ZnTl2 (I4/mcm)

This crystal was derived from ZnIn2 (I4/mcm) by replacing In by Tl.

Structure relaxed by PBEsol in our DFT code. Relaxed separately: the hybrid HSE06 (our DFT code), the hybrid HSE12s+SOC (our DFT code) and the machine-learned potential PET-OMat-S.

Computing times, on virtual CPUs of a shared AMD EPYC server
Method | k-points | One run
PBEsol (our DFT code) | 8×8×8 | 25 s on 1 CPU
v2-sregTM (VASP) | 8×8×8 | not given
r2SCAN (our DFT code) | 8×8×8 | 24 s on 1 CPU
HSE06 (our DFT code) | 7×7×7 | 36 s on 6 CPUs
HSE12s+SOC (our DFT code) | 7×7×7 | 2.5 min on 16 CPUs
PET-OMat-S | n/a | under 1 s on 1 CPU
One run is the wall time to compute the 6-atom cell from scratch, at fixed geometry with those k-points, plus any analysis of its bands, orbitals and charges, which differs between methods.

PBEsol: This metal's shear constants change too much with the k-mesh or smearing to give. HSE06 tends to make a metal's bands too wide and its moments too large, so a GGA is often nearer to measurement. HSE12s+SOC tends to make a metal's bands too wide and its moments too large, so a GGA is often nearer to measurement. HSE12s is a refit of the screened hybrid HSE06, with more exact exchange of half the range. The density of states is a broadened average over interpolated bands, and can be 20% or more from the value at the Fermi level itself.

data_ZnTl2
_symmetry_space_group_name_H-M 'I4/mcm'
_symmetry_Int_Tables_number 140
_cell_length_a 7.311
_cell_length_b 7.311
_cell_length_c 5.355
_cell_angle_alpha 90
_cell_angle_beta 90
_cell_angle_gamma 90
loop_
_atom_site_label
_atom_site_fract_x
_atom_site_fract_y
_atom_site_fract_z
Zn1 0 0 0.25
Tl1 0.3438 0.1562 0

Property | PBEsol | HSE06 | HSE12s+SOC | PET-OMat-S
Formation energy (eV/atom) | 0.094 | 0.073 | n/a | 0.066
Volume per atom (Å³) | 23.85 | 25.39 | 25.05 | 26.05
Bulk modulus (GPa) | n/a | 30 | n/a | 30
Density of states at E_F (states/eV per atom) | 0.43 | 0.37 | 0.36 | n/a
Highest phonon at Γ (cm⁻¹) | 154 | 181 | n/a | 113

It has no band gap in PBEsol. It has none in HSE06 or HSE12s+SOC either.

At 0 K, PET-OMat-S finds no imaginary vibration in a supercell of 48 atoms. In PBEsol it is unstable against its elements.